Crystal record: ZrNiCdAl (P-6m2)

ZrNiCdAl was modelled from ZrNiAuAl (P-6m2) by replacing Au by Cd.

Method
We optimised the atoms and lattice with plane-wave r2SCAN, keeping the symmetry. We then ran the hybrid HSE06 on the result. For comparison we relaxed it with PBEsol and the machine-learned potential SevenNet-0.

Computing times, on virtual CPUs of a shared AMD EPYC server
Method | k-points | One run
r2SCAN | 10×10×5 | 62 s on 1 CPU
PBEsol | 10×10×5 | 44 s on 1 CPU
r2SCAN+rVV10 | 10×10×5 | 38 s on 1 CPU
HSE06 | 8×8×4 | 44 s on 6 CPUs
HSEsol | 8×8×4 | 48 s on 6 CPUs
SevenNet-0 | n/a | under 1 s on 1 CPU
PBEsol+DMFT (w2dynamics) | 10×10×6 | not given
One run is the wall time to compute the 8-atom cell from scratch, at fixed geometry with those k-points, plus any analysis of its bands, orbitals and charges, which differs between methods. DMFT's k-points and times are for primitive cells, which can have fewer atoms, and one run covers its bands and all the iterations of its loop.

The properties listed below are for a state with no moment on Ni. HSE06 tends to make a metal's bands too wide and its moments too large, so a GGA is often nearer to measurement. The density of states is a broadened average over interpolated bands, and can be 20% or more from the value at the Fermi level itself.

Properties
Property | r2SCAN | HSE06 | PBEsol | SevenNet-0
Formation energy (eV/atom) | −0.260 | n/a | −0.274 | −0.234
Volume per atom (Å³) | 17.22 | n/a | 16.89 | 17.71
Bulk modulus (GPa) | n/a | n/a | 125 | 97
Density of states at E_F (states/eV per atom) | 0.40 | 0.31 | 0.43 | n/a
Shear modulus (GPa) | n/a | n/a | 58 | 23
Debye temperature from elasticity (K) | n/a | n/a | 371 | 236
Highest phonon at Γ (cm⁻¹) | n/a | n/a | 315 | 302

It has no band gap in r2SCAN, and the states at the Fermi level are mainly Zr d and Ni d. It has none in HSE06 or HSEsol either. Dynamical mean-field theory (PBEsol+DMFT in w2dynamics; U = 8.5 eV and J = 0.93 eV on Ni d) describes the paramagnet at 600 K. Such results depend on U and J. The paramagnet is a Fermi liquid. It has a mass enhancement of 1.1 and no large unscreened d moment.

Stability
At 0 K, PBEsol finds an imaginary vibration in a supercell of 256 atoms, which may only come from too few k-points.

Structure
The crystal is hexagonal (P-6m2). Its primitive cell in POSCAR format:
ZrNiCdAl
1.0
4.3348 0 0
-2.1674 3.754 0
0 0 8.4645
Al Ni Zr Cd
2 2 2 2
Direct
0.6667 0.3333 0.3022
0.6667 0.3333 0.6978
0 0 0.3312
0 0 0.6688
0 0 0
0.3333 0.6667 0.5
0.3333 0.6667 0.1669
0.3333 0.6667 0.8331